Relaxed structures: CdSnZn2Te4

In CdSnZn2Te4, every Cd atom was replaced by Mg, Hg or Pb. Each began in the structure of CdSnZn2Te4, and the atoms and the lattice relaxed within its symmetry.

CdSnZn2Te4 (I-4), relaxed in BEEF-vdW (VASP):
{"group": "I-4", "cell": {"a": 6.689, "c": 12.882}, "sites": [["Cd", "2d", 0, 0.5, 0.75], ["Sn", "2b", 0, 0, 0.5], ["Te", "8g", 0.2108, 0.7645, 0.1314], ["Zn", "2a", 0, 0, 0], ["Zn", "2c", 0, 0.5, 0.25]]}

CdSnZn2Te4 (I-4), relaxed in r2SCAN+rVV10+SOC (our DFT code):
{"group": "I-4", "cell": {"a": 6.561, "c": 12.432}, "sites": [["Cd", "2d", 0, 0.5, 0.75], ["Sn", "2b", 0, 0, 0.5], ["Te", "8g", 0.2088, 0.7663, 0.1323], ["Zn", "2a", 0, 0, 0], ["Zn", "2c", 0, 0.5, 0.25]]}

CdSnZn2Te4 (I-4), relaxed in HSE12+SOC (our DFT code):
{"group": "I-4", "cell": {"a": 6.577, "c": 12.678}, "sites": [["Cd", "2d", 0, 0.5, 0.75], ["Sn", "2b", 0, 0, 0.5], ["Te", "8g", 0.2111, 0.7661, 0.1322], ["Zn", "2a", 0, 0, 0], ["Zn", "2c", 0, 0.5, 0.25]]}

CdSnZn2Te4 (I-4), relaxed in vdW-DF-cx (SIESTA):
{"group": "I-4", "cell": {"a": 6.591, "c": 12.671}, "sites": [["Cd", "2d", 0, 0.5, 0.75], ["Sn", "2b", 0, 0, 0.5], ["Te", "8g", 0.2116, 0.7662, 0.1325], ["Zn", "2a", 0, 0, 0], ["Zn", "2c", 0, 0.5, 0.25]]}

MgSnZn2Te4 (I-4), relaxed in PBEsol (our DFT code):
{"group": "I-4", "cell": {"a": 6.522, "c": 12.387}, "sites": [["Mg", "2d", 0, 0.5, 0.75], ["Sn", "2b", 0, 0, 0.5], ["Te", "8g", 0.211, 0.768, 0.1335], ["Zn", "2a", 0, 0, 0], ["Zn", "2c", 0, 0.5, 0.25]]}

MgSnZn2Te4 (I-4), relaxed in BEEF-vdW (VASP):
{"group": "I-4", "cell": {"a": 6.649, "c": 12.824}, "sites": [["Mg", "2d", 0, 0.5, 0.75], ["Sn", "2b", 0, 0, 0.5], ["Te", "8g", 0.215, 0.7694, 0.1337], ["Zn", "2a", 0, 0, 0], ["Zn", "2c", 0, 0.5, 0.25]]}

MgSnZn2Te4 (I-4), relaxed in LDA (GPAW):
{"group": "I-4", "cell": {"a": 6.45, "c": 12.164}, "sites": [["Mg", "2d", 0, 0.5, 0.75], ["Sn", "2b", 0, 0, 0.5], ["Te", "8g", 0.2096, 0.7681, 0.1336], ["Zn", "2a", 0, 0, 0], ["Zn", "2c", 0, 0.5, 0.25]]}

MgSnZn2Te4 (I-4), relaxed in r2SCAN+rVV10+SOC (our DFT code):
{"group": "I-4", "cell": {"a": 6.555, "c": 12.351}, "sites": [["Mg", "2d", 0, 0.5, 0.75], ["Sn", "2b", 0, 0, 0.5], ["Te", "8g", 0.2115, 0.7692, 0.1339], ["Zn", "2a", 0, 0, 0], ["Zn", "2c", 0, 0.5, 0.25]]}

MgSnZn2Te4 (I-4), relaxed in HSE12+SOC (our DFT code):
{"group": "I-4", "cell": {"a": 6.562, "c": 12.601}, "sites": [["Mg", "2d", 0, 0.5, 0.75], ["Sn", "2b", 0, 0, 0.5], ["Te", "8g", 0.2138, 0.7691, 0.1338], ["Zn", "2a", 0, 0, 0], ["Zn", "2c", 0, 0.5, 0.25]]}

MgSnZn2Te4 (I-4), relaxed in HSE06 (VASP):
{"group": "I-4", "cell": {"a": 6.56, "c": 12.63}, "sites": [["Mg", "2d", 0, 0.5, 0.75], ["Sn", "2b", 0, 0, 0.5], ["Te", "8g", 0.2141, 0.7691, 0.1338], ["Zn", "2a", 0, 0, 0], ["Zn", "2c", 0, 0.5, 0.25]]}

HgSnZn2Te4 (I-4), relaxed in PBEsol (our DFT code):
{"group": "I-4", "cell": {"a": 6.514, "c": 12.519}, "sites": [["Hg", "2d", 0, 0.5, 0.75], ["Sn", "2b", 0, 0, 0.5], ["Te", "8g", 0.2089, 0.7652, 0.1318], ["Zn", "2a", 0, 0, 0], ["Zn", "2c", 0, 0.5, 0.25]]}

HgSnZn2Te4 (I-4), relaxed in BEEF-vdW (VASP):
{"group": "I-4", "cell": {"a": 6.711, "c": 12.89}, "sites": [["Hg", "2d", 0, 0.5, 0.75], ["Sn", "2b", 0, 0, 0.5], ["Te", "8g", 0.2092, 0.7623, 0.1304], ["Zn", "2a", 0, 0, 0], ["Zn", "2c", 0, 0.5, 0.25]]}

HgSnZn2Te4 (I-4), relaxed in LDA (GPAW):
{"group": "I-4", "cell": {"a": 6.432, "c": 12.313}, "sites": [["Hg", "2d", 0, 0.5, 0.75], ["Sn", "2b", 0, 0, 0.5], ["Te", "8g", 0.2075, 0.7655, 0.132], ["Zn", "2a", 0, 0, 0], ["Zn", "2c", 0, 0.5, 0.25]]}

HgSnZn2Te4 (I-4), relaxed in r2SCAN+rVV10+SOC (our DFT code):
{"group": "I-4", "cell": {"a": 6.549, "c": 12.459}, "sites": [["Hg", "2d", 0, 0.5, 0.75], ["Sn", "2b", 0, 0, 0.5], ["Te", "8g", 0.2087, 0.7659, 0.1321], ["Zn", "2a", 0, 0, 0], ["Zn", "2c", 0, 0.5, 0.25]]}

HgSnZn2Te4 (I-4), relaxed in HSE12+SOC (our DFT code):
{"group": "I-4", "cell": {"a": 6.561, "c": 12.709}, "sites": [["Hg", "2d", 0, 0.5, 0.75], ["Sn", "2b", 0, 0, 0.5], ["Te", "8g", 0.2117, 0.7665, 0.1324], ["Zn", "2a", 0, 0, 0], ["Zn", "2c", 0, 0.5, 0.25]]}

HgSnZn2Te4 (I-4), relaxed in HSE06 (VASP):
{"group": "I-4", "cell": {"a": 6.574, "c": 12.732}, "sites": [["Hg", "2d", 0, 0.5, 0.75], ["Sn", "2b", 0, 0, 0.5], ["Te", "8g", 0.211, 0.7654, 0.1319], ["Zn", "2a", 0, 0, 0], ["Zn", "2c", 0, 0.5, 0.25]]}

PbSnZn2Te4 (I-4), unstable to distortion according to a learned potential, relaxed in PBEsol (our DFT code):
{"group": "I-4", "cell": {"a": 6.939, "c": 11.629}, "sites": [["Pb", "2d", 0, 0.5, 0.75], ["Sn", "2b", 0, 0, 0.5], ["Te", "8g", 0.1938, 0.7463, 0.1225], ["Zn", "2a", 0, 0, 0], ["Zn", "2c", 0, 0.5, 0.25]]}

PbSnZn2Te4 (I-4), unstable to distortion according to a learned potential, relaxed in BEEF-vdW (VASP):
{"group": "I-4", "cell": {"a": 7.006, "c": 12.546}, "sites": [["Pb", "2d", 0, 0.5, 0.75], ["Sn", "2b", 0, 0, 0.5], ["Te", "8g", 0.1943, 0.7466, 0.123], ["Zn", "2a", 0, 0, 0], ["Zn", "2c", 0, 0.5, 0.25]]}

PbSnZn2Te4 (I-4), unstable to distortion according to a learned potential, relaxed in HSE12+SOC (our DFT code):
{"group": "I-4", "cell": {"a": 6.905, "c": 12.311}, "sites": [["Pb", "2d", 0, 0.5, 0.75], ["Sn", "2b", 0, 0, 0.5], ["Te", "8g", 0.1942, 0.747, 0.1232], ["Zn", "2a", 0, 0, 0], ["Zn", "2c", 0, 0.5, 0.25]]}

PbSnZn2Te4 (I-4), unstable to distortion according to a learned potential, relaxed in HSE06 (VASP):
{"group": "I-4", "cell": {"a": 6.907, "c": 12.341}, "sites": [["Pb", "2d", 0, 0.5, 0.75], ["Sn", "2b", 0, 0, 0.5], ["Te", "8g", 0.1943, 0.7469, 0.1231], ["Zn", "2a", 0, 0, 0], ["Zn", "2c", 0, 0.5, 0.25]]}

MgSnZn2Te4 (I-4), held on the lattice of CdSnZn2Te4, relaxed in r2SCAN (our DFT code):
{"group": "I-4", "cell": {"a": 6.583, "c": 12.576}, "sites": [["Mg", "2d", 0, 0.5, 0.75], ["Sn", "2b", 0, 0, 0.5], ["Te", "8g", 0.2119, 0.7689, 0.1337], ["Zn", "2a", 0, 0, 0], ["Zn", "2c", 0, 0.5, 0.25]]}

MgSnZn2Te4 (I-4), held on the lattice of CdSnZn2Te4, relaxed in PBEsol (our DFT code):
{"group": "I-4", "cell": {"a": 6.51, "c": 12.506}, "sites": [["Mg", "2d", 0, 0.5, 0.75], ["Sn", "2b", 0, 0, 0.5], ["Te", "8g", 0.2109, 0.7679, 0.1334], ["Zn", "2a", 0, 0, 0], ["Zn", "2c", 0, 0.5, 0.25]]}

MgSnZn2Te4 (I-4), held on the lattice of CdSnZn2Te4, relaxed in BEEF-vdW (VASP):
{"group": "I-4", "cell": {"a": 6.689, "c": 12.882}, "sites": [["Mg", "2d", 0, 0.5, 0.75], ["Sn", "2b", 0, 0, 0.5], ["Te", "8g", 0.2152, 0.7691, 0.1336], ["Zn", "2a", 0, 0, 0], ["Zn", "2c", 0, 0.5, 0.25]]}

MgSnZn2Te4 (I-4), held on the lattice of CdSnZn2Te4, relaxed in LDA (GPAW):
{"group": "I-4", "cell": {"a": 6.42, "c": 12.311}, "sites": [["Mg", "2d", 0, 0.5, 0.75], ["Sn", "2b", 0, 0, 0.5], ["Te", "8g", 0.2095, 0.7681, 0.1335], ["Zn", "2a", 0, 0, 0], ["Zn", "2c", 0, 0.5, 0.25]]}

MgSnZn2Te4 (I-4), held on the lattice of CdSnZn2Te4, relaxed in r2SCAN+rVV10+SOC (our DFT code):
{"group": "I-4", "cell": {"a": 6.561, "c": 12.433}, "sites": [["Mg", "2d", 0, 0.5, 0.75], ["Sn", "2b", 0, 0, 0.5], ["Te", "8g", 0.2115, 0.7691, 0.1338], ["Zn", "2a", 0, 0, 0], ["Zn", "2c", 0, 0.5, 0.25]]}

MgSnZn2Te4 (I-4), held on the lattice of CdSnZn2Te4, relaxed in HSE12+SOC (our DFT code):
{"group": "I-4", "cell": {"a": 6.577, "c": 12.678}, "sites": [["Mg", "2d", 0, 0.5, 0.75], ["Sn", "2b", 0, 0, 0.5], ["Te", "8g", 0.2138, 0.7689, 0.1337], ["Zn", "2a", 0, 0, 0], ["Zn", "2c", 0, 0.5, 0.25]]}

MgSnZn2Te4 (I-4), held on the lattice of CdSnZn2Te4, relaxed in HSE06 (VASP):
{"group": "I-4", "cell": {"a": 6.579, "c": 12.7}, "sites": [["Mg", "2d", 0, 0.5, 0.75], ["Sn", "2b", 0, 0, 0.5], ["Te", "8g", 0.2141, 0.7689, 0.1337], ["Zn", "2a", 0, 0, 0], ["Zn", "2c", 0, 0.5, 0.25]]}
